Hexagonal RbK3Se2 from first principles

This crystal was derived from RbAu3Se2 (P-3m1) by replacing Au by K.

How was it computed?
The geometry is from PBEsol (GPAW, 550 eV cutoff) under symmetry constraints. Values from the machine-learned potential PET-OMAD-S follow a separate relaxation.

Computing times, on virtual CPUs of a shared server
Method | k-points | One run
PBEsol (GPAW) | 7×7×7 | 2.3 min on 2 CPUs
PET-OMAD-S | n/a | under 1 s on 1 CPU
One run is the wall time to compute the 6-atom cell from scratch, at fixed geometry with those k-points, plus any analysis of its bands, orbitals and charges, which differs between methods.

An atom moved by 0.8 Å as the cell relaxed, so its bonds may not be those that it was built with. The cell's proportions changed by 45% as it relaxed. A machine-learned potential finds that this structure, once disturbed, distorts and gains at least 186 meV per atom. The density of states is a broadened average over interpolated bands, and can be 20% or more from the value at the Fermi level itself. The orbitals' densities at the program's own Fermi level add up to more than the PBEsol density of states. Two such values in three are over 10% too low, and some by half.

What does the calculation predict?
Property | Method and value
Formation energy (eV/atom) | PBEsol gives −0.816, PET-OMAD-S gives −0.816
Volume per atom (Å³) | PBEsol gives 39.61, PET-OMAD-S gives 39.33
Density of states at E_F (states/eV per atom) | PBEsol gives 0.12
Highest phonon at Γ (cm⁻¹) | PBEsol gives 167, PET-OMAD-S gives 171

It has no band gap in PBEsol, and the states at the Fermi level are mainly Se p.

What is known of its stability?
At 0 K, PBEsol finds it unstable, with imaginary vibration at the zone centre (down to 50i cm⁻¹).

Where are the atoms?
{"space_group": "P6/mmm (No. 191)", "abc_angstrom": [7.669, 7.669, 4.666], "angles": [90, 90, 120], "sites": [["Se", "2d", 0.3333, 0.6667, 0.5], ["Rb", "1b", 0, 0, 0.5], ["K", "3f", 0, 0.5, 0]]}